Relaxed structures: TiCo

In TiCo, a fraction x of the Ti atoms was replaced by Fe. Every composition used one cell of 4 atoms with 2 of these sites, and the atoms and the lattice relaxed.

TiFeCo2 (Fm-3m), spin-polarized, relaxed in PBE (Quantum ESPRESSO):
{"group": "Fm-3m", "cell": {"a": 5.829}, "sites": [["Co", "8c", 0.25, 0.25, 0.25], ["Fe", "4a", 0, 0, 0], ["Ti", "4b", 0, 0, 0.5]]}
